Crystal record: EuB2Si2 (I4/mcm)

The starting structure is that of CaB2C2 (I4/mcm), with Ca replaced by Eu, B replaced by Si, and C replaced by B.

VASP relaxed the atoms and the lattice in PBE+U, with PBE PAW potentials (B, Si, Eu), a 520 eV cutoff, Gaussian smearing of 0.1 eV, U = 6 eV on Eu f and 5×5×3 k-points along the computed cell's own vectors. The spins are collinear and spin–orbit coupling is left out, so no moment has an orbital part. An atom's moment is the part within a sphere round it, so the atoms' moments needn't add up to the cell's. In a test, a search of spin orders like the one below ended with antiparallel spins for three in four known antiferromagnets, and with parallel ones for seven in eight ferromagnets.

Computing times, on virtual CPUs of a shared Intel Xeon server
Method | k-points | Work | Runs | Total CPU time
PBE+U (VASP) | 5×5×3 | 1 cell of 20 atoms, relaxed | 7 | 6.8 h
A total includes any relaxation, mostly from another method's geometry, and further runs for band edges, spin states, other properties or references, whose cells and meshes can differ.

The PBE+U formation energy is against the pure elements, each relaxed by the same method, and has no fitted corrections. In a test on known compounds, such values lay typically 0.05 eV per atom from measured enthalpies, and over 0.18 in one case of ten. It doesn't show whether the crystal is stable against other compounds.

Property | Method and value
Net spin moment of the 20-atom cell | PBE+U gives 0.00 μB
Formation energy | PBE+U gives −0.041 eV/atom
Volume | PBE+U gives 17.58 Å³ per atom

In PBE+U the state given has antiparallel spins that cancel, and no gap or one of under 0.1 eV. Its spins started with sizes of 7 μB on Eu. The cell was doubled to hold this order. The crystal was first relaxed from a start with parallel spins, and two other patterns of signs were then tried at that geometry. The lower lay 2 meV per atom of Eu below the first state, so it was relaxed in its turn and is the one given. The first had parallel spins, with a net moment of 28.06 μB for this cell. So small a difference leaves the true order open. The relaxation kept the symmetry of the atoms and their starting spins. Any distortions of under 0.02 Å were then averaged out.

The crystal is tetragonal (I4/mcm). Its 20-atom cell in extended XYZ format, in Å:
20
Lattice="-3.3365 3.3365 3.947 3.3365 -3.3365 3.947 6.6731 6.6731 0" pbc="T T T"
B 2.267 1.069 3.947
B 1.069 4.406 3.947
B 4.406 -1.069 3.947
B -1.069 2.267 3.947
B 2.267 7.743 3.947
B 7.743 4.406 3.947
B 4.406 5.604 3.947
B 5.604 2.267 3.947
Si 2.427 -0.91 3.947
Si 0.91 2.427 3.947
Si -0.91 4.246 3.947
Si 4.246 0.91 3.947
Si 2.427 5.763 3.947
Si 7.583 2.427 3.947
Si 5.763 4.246 3.947
Si 4.246 7.583 3.947
Eu 0 0 5.92
Eu 0 0 1.973
Eu 3.337 3.337 1.973
Eu 3.337 3.337 5.92

Spin moments in μB, in the same order of atoms:
PBE+U: 0.00 0.01 0.00 −0.01 0.00 −0.01 0.00 0.01 0.00 0.00 0.00 0.00 0.00 0.00 0.00 0.00 6.71 6.71 −6.71 −6.71